Relaxed structures: Al4PAs3

One point defect at a time was put into strained Al4PAs3: Al vacancy (next to 4 As); Al-on-P antisite. The perfect cell has 32 atoms. Its lattice was held, and the atoms relaxed.

A neutral Al vacancy (next to 4 As) in Al4PAs3 (Pmm2), under -2.4% of biaxial strain in the (001) plane, 32-atom cell, spin-polarized, relaxed in PBEsol (GPAW):
{"group": "Fmm2", "cell": {"a": 15.557, "b": 15.56, "c": 11.512}, "sites": [["Al", "4a", 0, 0, 0.3769], ["Al", "8b", 0.25, 0.25, 0.3687], ["Al", "8c", 0, 0.234, 0.8684], ["Al", "8d", 0.2332, 0, 0.8779], ["Al", "16e", 0.1216, 0.1271, 0.1307], ["Al", "16e", 0.1234, 0.1259, 0.6237], ["As", "8c", 0, 0.1029, 0.9984], ["As", "8c", 0, 0.1353, 0.4929], ["As", "8d", 0.1005, 0, 0.7499], ["As", "8d", 0.1333, 0, 0.2566], ["As", "16e", 0.2467, 0.1265, 0.0014], ["P", "16e", 0.1244, 0.2469, 0.7493]]}

A neutral Al-on-P antisite in Al4PAs3 (Pmm2), under -2.4% of biaxial strain in the (001) plane, 32-atom cell, spin-polarized, relaxed in PBEsol (GPAW):
{"group": "Fmm2", "cell": {"a": 15.557, "b": 15.56, "c": 11.512}, "sites": [["Al", "4a", 0, 0, 0.404], ["Al", "8c", 0, 0.1071, 0.2306], ["Al", "8c", 0, 0.1267, 0.7552], ["Al", "8d", 0.1256, 0, 0.9867], ["Al", "8d", 0.1373, 0, 0.5091], ["Al", "16e", 0.1233, 0.2461, 0.5001], ["Al", "16e", 0.2464, 0.1238, 0.2552], ["As", "8b", 0.25, 0.25, 0.3784], ["As", "8c", 0, 0.2347, 0.3695], ["As", "16e", 0.1277, 0.126, 0.6337], ["As", "16e", 0.1278, 0.1233, 0.116], ["P", "4a", 0, 0, 0.8724], ["P", "8d", 0.2497, 0, 0.8725]]}
